Relaxed structures: Sn3Ge2S10

Biaxial strain was applied to Sn3Ge2S10 in the (0001) plane. Positive strain is tensile. The atoms and the rest of the lattice relaxed, so that the only stress is the imposed one.

Sn3Ge2S10 (P-3m1), relaxed in r2SCAN+rVV10 (our DFT code):
{"group": "P-3m1", "cell": {"a": 3.565, "c": 29.67}, "sites": [["Ge", "2c", 0, 0, 0.4042], ["S", "2d", "1/3", "2/3", 0.0505], ["S", "2d", "1/3", "2/3", 0.2557], ["S", "2d", "1/3", "2/3", 0.4494], ["S", "2d", "1/3", "2/3", 0.6411], ["S", "2d", "1/3", "2/3", 0.8453], ["Sn", "1a", 0, 0, 0], ["Sn", "2c", 0, 0, 0.2052]]}

Sn3Ge2S10 (P-3m1), relaxed in LDA (VASP):
{"group": "P-3m1", "cell": {"a": 3.546, "c": 28.337}, "sites": [["Ge", "2c", 0, 0, 0.4065], ["S", "2d", "1/3", "2/3", 0.0531], ["S", "2d", "1/3", "2/3", 0.26], ["S", "2d", "1/3", "2/3", 0.454], ["S", "2d", "1/3", "2/3", 0.6411], ["S", "2d", "1/3", "2/3", 0.8463], ["Sn", "1a", 0, 0, 0], ["Sn", "2c", 0, 0, 0.2069]]}

Sn3Ge2S10 (P-3m1), relaxed in vdW-DF3-opt1 (Quantum ESPRESSO):
{"group": "P-3m1", "cell": {"a": 3.578, "c": 28.835}, "sites": [["Ge", "2c", 0, 0, 0.4055], ["S", "2d", "1/3", "2/3", 0.0525], ["S", "2d", "1/3", "2/3", 0.2588], ["S", "2d", "1/3", "2/3", 0.4526], ["S", "2d", "1/3", "2/3", 0.6416], ["S", "2d", "1/3", "2/3", 0.8462], ["Sn", "1a", 0, 0, 0], ["Sn", "2c", 0, 0, 0.2063]]}

Sn3Ge2S10 (P-3m1), relaxed in rev-vdW-DF2 (CP2K):
{"group": "P-3m1", "cell": {"a": 3.637, "c": 28.574}, "sites": [["Ge", "2c", 0, 0, 0.406], ["S", "2d", "1/3", "2/3", 0.0534], ["S", "2d", "1/3", "2/3", 0.2599], ["S", "2d", "1/3", "2/3", 0.454], ["S", "2d", "1/3", "2/3", 0.642], ["S", "2d", "1/3", "2/3", 0.8469], ["Sn", "1a", 0, 0, 0], ["Sn", "2c", 0, 0, 0.2065]]}

Sn3Ge2S10 (P-3m1), -0.8% biaxial strain in the (0001) plane, relaxed in r2SCAN+rVV10 (our DFT code):
{"group": "P-3m1", "cell": {"a": 3.536, "c": 29.846}, "sites": [["Ge", "2c", 0, 0, 0.4039], ["S", "2d", "1/3", "2/3", 0.0505], ["S", "2d", "1/3", "2/3", 0.2554], ["S", "2d", "1/3", "2/3", 0.4491], ["S", "2d", "1/3", "2/3", 0.6414], ["S", "2d", "1/3", "2/3", 0.8456], ["Sn", "1a", 0, 0, 0], ["Sn", "2c", 0, 0, 0.2049]]}

Sn3Ge2S10 (P-3m1), -0.8% biaxial strain in the (0001) plane, relaxed in rVV10 (our DFT code):
{"group": "P-3m1", "cell": {"a": 3.618, "c": 29.253}, "sites": [["Ge", "2c", 0, 0, 0.4048], ["S", "2d", "1/3", "2/3", 0.0523], ["S", "2d", "1/3", "2/3", 0.258], ["S", "2d", "1/3", "2/3", 0.452], ["S", "2d", "1/3", "2/3", 0.6423], ["S", "2d", "1/3", "2/3", 0.8466], ["Sn", "1a", 0, 0, 0], ["Sn", "2c", 0, 0, 0.2057]]}

Sn3Ge2S10 (P-3m1), -0.8% biaxial strain in the (0001) plane, relaxed in LDA (VASP):
{"group": "P-3m1", "cell": {"a": 3.518, "c": 28.583}, "sites": [["Ge", "2c", 0, 0, 0.4058], ["S", "2d", "1/3", "2/3", 0.053], ["S", "2d", "1/3", "2/3", 0.2595], ["S", "2d", "1/3", "2/3", 0.4532], ["S", "2d", "1/3", "2/3", 0.6416], ["S", "2d", "1/3", "2/3", 0.8465], ["Sn", "1a", 0, 0, 0], ["Sn", "2c", 0, 0, 0.2065]]}

Sn3Ge2S10 (P-3m1), -0.8% biaxial strain in the (0001) plane, relaxed in vdW-DF3-opt1 (Quantum ESPRESSO):
{"group": "P-3m1", "cell": {"a": 3.549, "c": 29.066}, "sites": [["Ge", "2c", 0, 0, 0.4052], ["S", "2d", "1/3", "2/3", 0.0524], ["S", "2d", "1/3", "2/3", 0.2585], ["S", "2d", "1/3", "2/3", 0.4522], ["S", "2d", "1/3", "2/3", 0.6418], ["S", "2d", "1/3", "2/3", 0.8464], ["Sn", "1a", 0, 0, 0], ["Sn", "2c", 0, 0, 0.2061]]}

Sn3Ge2S10 (P-3m1), -0.8% biaxial strain in the (0001) plane, relaxed in rev-vdW-DF2 (CP2K):
{"group": "P-3m1", "cell": {"a": 3.608, "c": 28.823}, "sites": [["Ge", "2c", 0, 0, 0.4054], ["S", "2d", "1/3", "2/3", 0.0533], ["S", "2d", "1/3", "2/3", 0.2594], ["S", "2d", "1/3", "2/3", 0.4533], ["S", "2d", "1/3", "2/3", 0.6424], ["S", "2d", "1/3", "2/3", 0.8472], ["Sn", "1a", 0, 0, 0], ["Sn", "2c", 0, 0, 0.2061]]}

Sn3Ge2S10 (P-3m1), -1.6% biaxial strain in the (0001) plane, relaxed in r2SCAN+rVV10 (our DFT code):
{"group": "P-3m1", "cell": {"a": 3.508, "c": 30.025}, "sites": [["Ge", "2c", 0, 0, 0.4038], ["S", "2d", "1/3", "2/3", 0.0505], ["S", "2d", "1/3", "2/3", 0.2554], ["S", "2d", "1/3", "2/3", 0.449], ["S", "2d", "1/3", "2/3", 0.6414], ["S", "2d", "1/3", "2/3", 0.8457], ["Sn", "1a", 0, 0, 0], ["Sn", "2c", 0, 0, 0.2048]]}

Sn3Ge2S10 (P-3m1), -1.6% biaxial strain in the (0001) plane, relaxed in rVV10 (our DFT code):
{"group": "P-3m1", "cell": {"a": 3.589, "c": 29.478}, "sites": [["Ge", "2c", 0, 0, 0.4044], ["S", "2d", "1/3", "2/3", 0.0522], ["S", "2d", "1/3", "2/3", 0.2575], ["S", "2d", "1/3", "2/3", 0.4515], ["S", "2d", "1/3", "2/3", 0.6426], ["S", "2d", "1/3", "2/3", 0.8469], ["Sn", "1a", 0, 0, 0], ["Sn", "2c", 0, 0, 0.2053]]}

Sn3Ge2S10 (P-3m1), -1.6% biaxial strain in the (0001) plane, relaxed in LDA (VASP):
{"group": "P-3m1", "cell": {"a": 3.49, "c": 28.827}, "sites": [["Ge", "2c", 0, 0, 0.4052], ["S", "2d", "1/3", "2/3", 0.0529], ["S", "2d", "1/3", "2/3", 0.259], ["S", "2d", "1/3", "2/3", 0.4525], ["S", "2d", "1/3", "2/3", 0.6421], ["S", "2d", "1/3", "2/3", 0.8469], ["Sn", "1a", 0, 0, 0], ["Sn", "2c", 0, 0, 0.2061]]}

Sn3Ge2S10 (P-3m1), -1.6% biaxial strain in the (0001) plane, relaxed in vdW-DF3-opt1 (Quantum ESPRESSO):
{"group": "P-3m1", "cell": {"a": 3.521, "c": 29.286}, "sites": [["Ge", "2c", 0, 0, 0.4047], ["S", "2d", "1/3", "2/3", 0.0524], ["S", "2d", "1/3", "2/3", 0.2579], ["S", "2d", "1/3", "2/3", 0.4516], ["S", "2d", "1/3", "2/3", 0.6422], ["S", "2d", "1/3", "2/3", 0.8468], ["Sn", "1a", 0, 0, 0], ["Sn", "2c", 0, 0, 0.2056]]}

Sn3Ge2S10 (P-3m1), -1.6% biaxial strain in the (0001) plane, relaxed in rev-vdW-DF2 (CP2K):
{"group": "P-3m1", "cell": {"a": 3.579, "c": 29.06}, "sites": [["Ge", "2c", 0, 0, 0.4049], ["S", "2d", "1/3", "2/3", 0.0531], ["S", "2d", "1/3", "2/3", 0.2589], ["S", "2d", "1/3", "2/3", 0.4526], ["S", "2d", "1/3", "2/3", 0.6428], ["S", "2d", "1/3", "2/3", 0.8474], ["Sn", "1a", 0, 0, 0], ["Sn", "2c", 0, 0, 0.2057]]}

Sn3Ge2S10 (P-3m1), -2.4% biaxial strain in the (0001) plane, relaxed in r2SCAN+rVV10 (our DFT code):
{"group": "P-3m1", "cell": {"a": 3.479, "c": 30.169}, "sites": [["Ge", "2c", 0, 0, 0.4038], ["S", "2d", "1/3", "2/3", 0.0506], ["S", "2d", "1/3", "2/3", 0.2555], ["S", "2d", "1/3", "2/3", 0.449], ["S", "2d", "1/3", "2/3", 0.6414], ["S", "2d", "1/3", "2/3", 0.8458], ["Sn", "1a", 0, 0, 0], ["Sn", "2c", 0, 0, 0.2049]]}

Sn3Ge2S10 (P-3m1), -2.4% biaxial strain in the (0001) plane, relaxed in rVV10 (our DFT code):
{"group": "P-3m1", "cell": {"a": 3.559, "c": 29.678}, "sites": [["Ge", "2c", 0, 0, 0.4043], ["S", "2d", "1/3", "2/3", 0.0522], ["S", "2d", "1/3", "2/3", 0.2574], ["S", "2d", "1/3", "2/3", 0.4512], ["S", "2d", "1/3", "2/3", 0.6427], ["S", "2d", "1/3", "2/3", 0.847], ["Sn", "1a", 0, 0, 0], ["Sn", "2c", 0, 0, 0.2052]]}

Sn3Ge2S10 (P-3m1), -2.4% biaxial strain in the (0001) plane, relaxed in LDA (VASP):
{"group": "P-3m1", "cell": {"a": 3.461, "c": 29.05}, "sites": [["Ge", "2c", 0, 0, 0.4048], ["S", "2d", "1/3", "2/3", 0.0529], ["S", "2d", "1/3", "2/3", 0.2585], ["S", "2d", "1/3", "2/3", 0.452], ["S", "2d", "1/3", "2/3", 0.6424], ["S", "2d", "1/3", "2/3", 0.8472], ["Sn", "1a", 0, 0, 0], ["Sn", "2c", 0, 0, 0.2057]]}

Sn3Ge2S10 (P-3m1), -2.4% biaxial strain in the (0001) plane, relaxed in vdW-DF3-opt1 (Quantum ESPRESSO):
{"group": "P-3m1", "cell": {"a": 3.492, "c": 29.489}, "sites": [["Ge", "2c", 0, 0, 0.4042], ["S", "2d", "1/3", "2/3", 0.0523], ["S", "2d", "1/3", "2/3", 0.2577], ["S", "2d", "1/3", "2/3", 0.451], ["S", "2d", "1/3", "2/3", 0.6426], ["S", "2d", "1/3", "2/3", 0.8469], ["Sn", "1a", 0, 0, 0], ["Sn", "2c", 0, 0, 0.2054]]}

Sn3Ge2S10 (P-3m1), -2.4% biaxial strain in the (0001) plane, relaxed in rev-vdW-DF2 (CP2K):
{"group": "P-3m1", "cell": {"a": 3.55, "c": 29.275}, "sites": [["Ge", "2c", 0, 0, 0.4045], ["S", "2d", "1/3", "2/3", 0.0531], ["S", "2d", "1/3", "2/3", 0.2585], ["S", "2d", "1/3", "2/3", 0.4521], ["S", "2d", "1/3", "2/3", 0.643], ["S", "2d", "1/3", "2/3", 0.8477], ["Sn", "1a", 0, 0, 0], ["Sn", "2c", 0, 0, 0.2054]]}

Sn3Ge2S10 (P-3m1), -2.4% biaxial strain in the (0001) plane, other dimensions held, relaxed in r2SCAN+rVV10 (our DFT code):
{"group": "P-3m1", "cell": {"a": 3.479, "c": 29.679}, "sites": [["Ge", "2c", 0, 0, 0.4038], ["S", "2d", "1/3", "2/3", 0.0514], ["S", "2d", "1/3", "2/3", 0.2562], ["S", "2d", "1/3", "2/3", 0.4496], ["S", "2d", "1/3", "2/3", 0.6421], ["S", "2d", "1/3", "2/3", 0.8466], ["Sn", "1a", 0, 0, 0], ["Sn", "2c", 0, 0, 0.2048]]}

Sn3Ge2S10 (P-3m1), -2.4% biaxial strain in the (0001) plane, other dimensions held, relaxed in rVV10 (our DFT code):
{"group": "P-3m1", "cell": {"a": 3.559, "c": 29.028}, "sites": [["Ge", "2c", 0, 0, 0.4045], ["S", "2d", "1/3", "2/3", 0.0532], ["S", "2d", "1/3", "2/3", 0.2586], ["S", "2d", "1/3", "2/3", 0.4523], ["S", "2d", "1/3", "2/3", 0.6434], ["S", "2d", "1/3", "2/3", 0.8479], ["Sn", "1a", 0, 0, 0], ["Sn", "2c", 0, 0, 0.2053]]}

Sn3Ge2S10 (P-3m1), -2.4% biaxial strain in the (0001) plane, other dimensions held, relaxed in LDA (VASP):
{"group": "P-3m1", "cell": {"a": 3.461, "c": 28.321}, "sites": [["Ge", "2c", 0, 0, 0.405], ["S", "2d", "1/3", "2/3", 0.0541], ["S", "2d", "1/3", "2/3", 0.26], ["S", "2d", "1/3", "2/3", 0.4533], ["S", "2d", "1/3", "2/3", 0.6433], ["S", "2d", "1/3", "2/3", 0.8482], ["Sn", "1a", 0, 0, 0], ["Sn", "2c", 0, 0, 0.2059]]}

Sn3Ge2S10 (P-3m1), -2.4% biaxial strain in the (0001) plane, other dimensions held, relaxed in vdW-DF3-opt1 (Quantum ESPRESSO):
{"group": "P-3m1", "cell": {"a": 3.492, "c": 28.827}, "sites": [["Ge", "2c", 0, 0, 0.4048], ["S", "2d", "1/3", "2/3", 0.0534], ["S", "2d", "1/3", "2/3", 0.2592], ["S", "2d", "1/3", "2/3", 0.4525], ["S", "2d", "1/3", "2/3", 0.643], ["S", "2d", "1/3", "2/3", 0.8476], ["Sn", "1a", 0, 0, 0], ["Sn", "2c", 0, 0, 0.2058]]}

Sn3Ge2S10 (P-3m1), -2.4% biaxial strain in the (0001) plane, other dimensions held, relaxed in rev-vdW-DF2 (CP2K):
{"group": "P-3m1", "cell": {"a": 3.55, "c": 28.574}, "sites": [["Ge", "2c", 0, 0, 0.4049], ["S", "2d", "1/3", "2/3", 0.0542], ["S", "2d", "1/3", "2/3", 0.2599], ["S", "2d", "1/3", "2/3", 0.4534], ["S", "2d", "1/3", "2/3", 0.6437], ["S", "2d", "1/3", "2/3", 0.8485], ["Sn", "1a", 0, 0, 0], ["Sn", "2c", 0, 0, 0.2058]]}
